Relaxed structures: Ca2SiO4

In Ca2SiO4, every Ca atom was replaced by Sr or Ba. Each began in the structure of Ca2SiO4, and the atoms and the lattice relaxed within its symmetry.

Ca2SiO4 (I4/mmm), relaxed in r2SCAN (VASP):
{"group": "I4/mmm", "cell": {"a": 3.57, "c": 11.68}, "sites": [["Ca", "4e", 0, 0, 0.3537], ["O", "4c", 0, 0.5, 0], ["O", "4e", 0, 0, 0.1551], ["Si", "2a", 0, 0, 0]]}

Ca2SiO4 (I4/mmm), relaxed in LAK (VASP):
{"group": "I4/mmm", "cell": {"a": 3.579, "c": 11.726}, "sites": [["Ca", "4e", 0, 0, 0.3535], ["O", "4c", 0, 0.5, 0], ["O", "4e", 0, 0, 0.1549], ["Si", "2a", 0, 0, 0]]}

Ca2SiO4 (I4/mmm), relaxed in PBEsol+D3 (SIESTA):
{"group": "I4/mmm", "cell": {"a": 3.555, "c": 11.553}, "sites": [["Ca", "4e", 0, 0, 0.3533], ["O", "4c", 0, 0.5, 0], ["O", "4e", 0, 0, 0.157], ["Si", "2a", 0, 0, 0]]}

Sr2SiO4 (I4/mmm), relaxed in LAK (VASP):
{"group": "I4/mmm", "cell": {"a": 3.734, "c": 12.308}, "sites": [["O", "4c", 0, 0.5, 0], ["O", "4e", 0, 0, 0.146], ["Si", "2a", 0, 0, 0], ["Sr", "4e", 0, 0, 0.3551]]}

Sr2SiO4 (I4/mmm), relaxed in PBEsol+D3 (SIESTA):
{"group": "I4/mmm", "cell": {"a": 3.68, "c": 12.135}, "sites": [["O", "4c", 0, 0.5, 0], ["O", "4e", 0, 0, 0.149], ["Si", "2a", 0, 0, 0], ["Sr", "4e", 0, 0, 0.3544]]}

Ba2SiO4 (I4/mmm), unstable to distortion according to a learned potential, relaxed in r2SCAN (VASP):
{"group": "I4/mmm", "cell": {"a": 3.882, "c": 12.979}, "sites": [["Ba", "4e", 0, 0, 0.3562], ["O", "4c", 0, 0.5, 0], ["O", "4e", 0, 0, 0.1342], ["Si", "2a", 0, 0, 0]]}

Ba2SiO4 (I4/mmm), unstable to distortion according to a learned potential, relaxed in PBEsol (Quantum ESPRESSO):
{"group": "I4/mmm", "cell": {"a": 3.874, "c": 12.914}, "sites": [["Ba", "4e", 0, 0, 0.356], ["O", "4c", 0, 0.5, 0], ["O", "4e", 0, 0, 0.1354], ["Si", "2a", 0, 0, 0]]}

Ba2SiO4 (I4/mmm), unstable to distortion according to a learned potential, relaxed in LAK (VASP):
{"group": "I4/mmm", "cell": {"a": 3.928, "c": 13.023}, "sites": [["Ba", "4e", 0, 0, 0.3562], ["O", "4c", 0, 0.5, 0], ["O", "4e", 0, 0, 0.1333], ["Si", "2a", 0, 0, 0]]}

Ba2SiO4 (I4/mmm), unstable to distortion according to a learned potential, relaxed in TM (VASP):
{"group": "I4/mmm", "cell": {"a": 3.879, "c": 12.921}, "sites": [["Ba", "4e", 0, 0, 0.3556], ["O", "4c", 0, 0.5, 0], ["O", "4e", 0, 0, 0.1357], ["Si", "2a", 0, 0, 0]]}

Ba2SiO4 (I4/mmm), unstable to distortion according to a learned potential, relaxed in PBEsol+D3 (SIESTA):
{"group": "I4/mmm", "cell": {"a": 3.854, "c": 12.789}, "sites": [["Ba", "4e", 0, 0, 0.3548], ["O", "4c", 0, 0.5, 0], ["O", "4e", 0, 0, 0.1378], ["Si", "2a", 0, 0, 0]]}

Sr2SiO4 (I4/mmm), held on the lattice of Ca2SiO4, relaxed in r2SCAN (VASP):
{"group": "I4/mmm", "cell": {"a": 3.57, "c": 11.68}, "sites": [["O", "4c", 0, 0.5, 0], ["O", "4e", 0, 0, 0.1508], ["Si", "2a", 0, 0, 0], ["Sr", "4e", 0, 0, 0.3523]]}

Sr2SiO4 (I4/mmm), held on the lattice of Ca2SiO4, relaxed in PBEsol (Quantum ESPRESSO):
{"group": "I4/mmm", "cell": {"a": 3.567, "c": 11.582}, "sites": [["O", "4c", 0, 0.5, 0], ["O", "4e", 0, 0, 0.152], ["Si", "2a", 0, 0, 0], ["Sr", "4e", 0, 0, 0.3528]]}

Sr2SiO4 (I4/mmm), held on the lattice of Ca2SiO4, relaxed in LAK (VASP):
{"group": "I4/mmm", "cell": {"a": 3.579, "c": 11.727}, "sites": [["O", "4c", 0, 0.5, 0], ["O", "4e", 0, 0, 0.1503], ["Si", "2a", 0, 0, 0], ["Sr", "4e", 0, 0, 0.3521]]}

Sr2SiO4 (I4/mmm), held on the lattice of Ca2SiO4, relaxed in TM (VASP):
{"group": "I4/mmm", "cell": {"a": 3.576, "c": 11.691}, "sites": [["O", "4c", 0, 0.5, 0], ["O", "4e", 0, 0, 0.1513], ["Si", "2a", 0, 0, 0], ["Sr", "4e", 0, 0, 0.3525]]}

Sr2SiO4 (I4/mmm), held on the lattice of Ca2SiO4, relaxed in PBEsol+D3 (SIESTA):
{"group": "I4/mmm", "cell": {"a": 3.555, "c": 11.553}, "sites": [["O", "4c", 0, 0.5, 0], ["O", "4e", 0, 0, 0.1526], ["Si", "2a", 0, 0, 0], ["Sr", "4e", 0, 0, 0.3523]]}
